NbGaC2 (P-3m1)

NbGaC2 was modelled from GeSiC2 (C2/m; itself made from C by substitution) by replacing Ge by Nb, then replacing Si by Ga.

Method
Structure relaxed by PBEsol in the program VASP. Relaxed separately: the machine-learned potential PET-OMAD-S.

Computing times, on virtual CPUs of a shared server
Method | k-points | One run
PBEsol (VASP) | 12×12×4 | 3.1 min on 1 CPU
PET-OMAD-S | n/a | under 1 s on 1 CPU
One run is the wall time to compute the 8-atom cell from scratch, at fixed geometry with those k-points, plus any analysis of its bands, orbitals and charges, which differs between methods.

The density of states is a broadened average over interpolated bands, and can be 20% or more from the value at the Fermi level itself. The formation energy's elemental references include diamond-cubic C.

Structure
data_NbGaC2
_symmetry_space_group_name_H-M 'P-3m1'
_symmetry_Int_Tables_number 164
_cell_length_a 3.513
_cell_length_b 3.513
_cell_length_c 9.549
_cell_angle_alpha 90
_cell_angle_beta 90
_cell_angle_gamma 120
loop_
_atom_site_label
_atom_site_fract_x
_atom_site_fract_y
_atom_site_fract_z
C1 0.6667 0.3333 0.3595
C2 0.3333 0.6667 0.1069
Ga1 0.3333 0.6667 0.3866
Nb1 0.6667 0.3333 0.1335

Properties
Property | Method and value
Formation energy (eV/atom) | PBEsol gives 0.299, PET-OMAD-S gives 0.314
Volume per atom (Å³) | PBEsol gives 12.76, PET-OMAD-S gives 12.72
Bulk modulus (GPa) | PET-OMAD-S gives 173
Density of states at E_F (states/eV per atom) | PBEsol gives 0.12

It has no band gap in PBEsol, and the states at the Fermi level are mainly Nb d and C p.

Stability
At 0 K, PET-OMAD-S finds no imaginary vibration in a supercell of 32 atoms. In PBEsol it is unstable against its elements.